Relaxed structures: AgCu4In

One point defect at a time was put into AgCu4In: In-on-Cu antisite; Ag vacancy; Cu-on-Ag antisite. The perfect cell has 24 atoms. Its lattice was held, and the atoms relaxed.

AgCu4In (F-43m), relaxed in PBEsol:
{"group": "F-43m", "cell": {"a": 6.927}, "sites": [["Ag", "4a", 0, 0, 0], ["Cu", "16e", 0.1252, 0.1252, 0.6252], ["In", "4c", 0.25, 0.25, 0.25]]}

AgCu4In (F-43m), relaxed in r2SCAN+D3(BJ):
{"group": "F-43m", "cell": {"a": 6.914}, "sites": [["Ag", "4a", 0, 0, 0], ["Cu", "16e", 0.1252, 0.1252, 0.6251], ["In", "4c", 0.25, 0.25, 0.25]]}

A neutral In-on-Cu antisite in AgCu4In (F-43m), 24-atom cell, relaxed in r2SCAN:
{"group": "R3m", "cell": {"a": 9.855, "c": 12.069}, "sites": [["Ag", "3a", 0, 0, 0.0057], ["Ag", "9b", 0.0067, 0.5033, 0.9997], ["Cu", "9b", 0.0847, 0.1693, 0.7975], ["Cu", "9b", 0.1668, 0.3336, 0.9586], ["Cu", "9b", 0.1686, 0.0843, 0.4513], ["Cu", "18c", 0.0007, 0.2504, 0.1254], ["In", "3a", 0, 0, 0.2473], ["In", "3a", 0, 0, 0.6253], ["In", "9b", 0.174, 0.348, 0.5827]]}

A neutral In-on-Cu antisite in AgCu4In (F-43m), 24-atom cell, relaxed in PBEsol:
{"group": "R3m", "cell": {"a": 9.797, "c": 11.999}, "sites": [["Ag", "3a", 0, 0, 0.0056], ["Ag", "9b", 0.0063, 0.5031, 0.9997], ["Cu", "9b", 0.0846, 0.1691, 0.7975], ["Cu", "9b", 0.1669, 0.3337, 0.9586], ["Cu", "9b", 0.1684, 0.0842, 0.4514], ["Cu", "18c", 0.0007, 0.2505, 0.1253], ["In", "3a", 0, 0, 0.2471], ["In", "3a", 0, 0, 0.6253], ["In", "9b", 0.174, 0.3479, 0.5828]]}

A neutral In-on-Cu antisite in AgCu4In (F-43m), 24-atom cell, relaxed in r2SCAN+D3(BJ):
{"group": "R3m", "cell": {"a": 9.777, "c": 11.975}, "sites": [["Ag", "3a", 0, 0, 0.0052], ["Ag", "9b", 0.0062, 0.5031, 0.9996], ["Cu", "9b", 0.0846, 0.1693, 0.7975], ["Cu", "9b", 0.1669, 0.3338, 0.9586], ["Cu", "9b", 0.1685, 0.0843, 0.4515], ["Cu", "18c", 0.0006, 0.2503, 0.1253], ["In", "3a", 0, 0, 0.2473], ["In", "3a", 0, 0, 0.6254], ["In", "9b", 0.1736, 0.3472, 0.5828]]}

A neutral Ag vacancy in AgCu4In (F-43m), 24-atom cell, relaxed in r2SCAN:
{"group": "P-43m", "cell": {"a": 6.968}, "sites": [["Ag", "3c", 0, 0.5, 0.5], ["Cu", "4e", 0.3757, 0.3757, 0.6243], ["Cu", "12i", 0.1267, 0.1267, 0.6232], ["In", "4e", 0.2384, 0.2384, 0.2384]]}

A neutral Ag vacancy in AgCu4In (F-43m), 24-atom cell, relaxed in PBEsol:
{"group": "P-43m", "cell": {"a": 6.927}, "sites": [["Ag", "3c", 0, 0.5, 0.5], ["Cu", "4e", 0.3757, 0.3757, 0.6243], ["Cu", "12i", 0.1267, 0.1267, 0.6231], ["In", "4e", 0.2389, 0.2389, 0.2389]]}

A neutral Ag vacancy in AgCu4In (F-43m), 24-atom cell, relaxed in r2SCAN+D3(BJ):
{"group": "P-43m", "cell": {"a": 6.914}, "sites": [["Ag", "3c", 0, 0.5, 0.5], ["Cu", "4e", 0.3757, 0.3757, 0.6243], ["Cu", "12i", 0.1265, 0.1265, 0.6236], ["In", "4e", 0.2389, 0.2389, 0.2389]]}

A neutral Cu-on-Ag antisite in AgCu4In (F-43m), 24-atom cell, relaxed in r2SCAN:
{"group": "P-43m", "cell": {"a": 6.968}, "sites": [["Ag", "3c", 0, 0.5, 0.5], ["Cu", "1a", 0, 0, 0], ["Cu", "4e", 0.3748, 0.3748, 0.6252], ["Cu", "12i", 0.124, 0.124, 0.6278], ["In", "4e", 0.2461, 0.2461, 0.2461]]}

A neutral Cu-on-Ag antisite in AgCu4In (F-43m), 24-atom cell, relaxed in PBEsol:
{"group": "P-43m", "cell": {"a": 6.927}, "sites": [["Ag", "3c", 0, 0.5, 0.5], ["Cu", "1a", 0, 0, 0], ["Cu", "4e", 0.3747, 0.3747, 0.6253], ["Cu", "12i", 0.1241, 0.1241, 0.6275], ["In", "4e", 0.2465, 0.2465, 0.2465]]}

A neutral Cu-on-Ag antisite in AgCu4In (F-43m), 24-atom cell, relaxed in r2SCAN+D3(BJ):
{"group": "P-43m", "cell": {"a": 6.914}, "sites": [["Ag", "3c", 0, 0.5, 0.5], ["Cu", "1a", 0, 0, 0], ["Cu", "4e", 0.3748, 0.3748, 0.6252], ["Cu", "12i", 0.124, 0.124, 0.6277], ["In", "4e", 0.2463, 0.2463, 0.2463]]}
